Relaxed structures: CdTe

Biaxial strain was applied to CdTe in the (001) plane. Positive strain is tensile. The atoms and the rest of the lattice relaxed, so that the only stress is the imposed one.

CdTe (F-43m), +1.5% biaxial strain in the (001) plane, other dimensions held, relaxed in LDA (GPAW):
{"group": "I-4m2", "cell": {"a": 4.583, "c": 6.386}, "sites": [["Cd", "2a", 0, 0, 0], ["Te", "2d", 0, 0.5, 0.75]]}
